Computed properties of CaCuBiTe3 (P21/m)

This crystal was derived from BaCuBiTe3 (P21/m) by replacing Ba by Ca.

Our DFT code relaxed the cell in PBEsol, with our DFT code's soft PAW datasets, plane waves to 420 eV, Gaussian smearing of 0.02 eV. That geometry also served for the hybrid HSE06 (our DFT code) and PBEsol+D3(BJ)+U (VASP; U = 7 eV on Cu d).

Computing times, on virtual CPUs of a shared AMD EPYC server
Method | k-points | One run
PBEsol (our DFT code) | 3×6×3 | 65 s on 1 CPU
PBEsol+D3(BJ)+U (VASP) | 3×6×3 | not given
r2SCAN (our DFT code) | 3×6×3 | 1.8 min on 1 CPU
SCAN0 (VASP) | 2×3×2 | not given
HSE06 (our DFT code) | 2×3×2 | 57 s on 2 CPUs
One run is the wall time to compute the 12-atom cell from scratch, at fixed geometry with those k-points, plus any analysis of its bands, orbitals and charges, which differs between methods.

Spin-orbit coupling is left out of the properties listed below, though the crystal holds Bi and Te.

{"space_group": "P21/m (No. 11)", "abc_angstrom": [8.935, 4.246, 9.382], "angles": [90, 100.07, 90], "sites": [["Cu", "2e", 0.0652, 0.75, 0.5704], ["Te", "2e", 0.9021, 0.25, 0.1288], ["Te", "2e", 0.4087, 0.25, 0.1774], ["Te", "2e", 0.2273, 0.25, 0.5125], ["Ca", "2e", 0.1578, 0.75, 0.2573], ["Bi", "2e", 0.3404, 0.25, 0.8453]]}

Bi has 6 Te at 3.07 to 3.12 Å.

Property | Method and value
Band gap (eV) | PBEsol gives 0.72, HSE06 gives 1.45, PBEsol+D3(BJ)+U gives 1.02
Formation energy (eV/atom) | PBEsol gives −0.588
Volume per atom (Å³) | PBEsol gives 29.20
Bulk modulus (GPa) | PBEsol gives 37
Shear modulus (GPa) | PBEsol gives 14
Debye temperature from elasticity (K) | PBEsol gives 155

In PBEsol the valence edge is mainly Te p and Cu d. SCAN0 typically makes a semiconductor's gap 0.7 eV too wide. The hybrid SCAN0 in the program VASP disagrees on the band gap, giving 2.21 eV.

At 0 K, PBEsol finds no imaginary vibration at the zone centre, though the machine-learned potential PET-OMat-S finds almost no stiffness against one strain.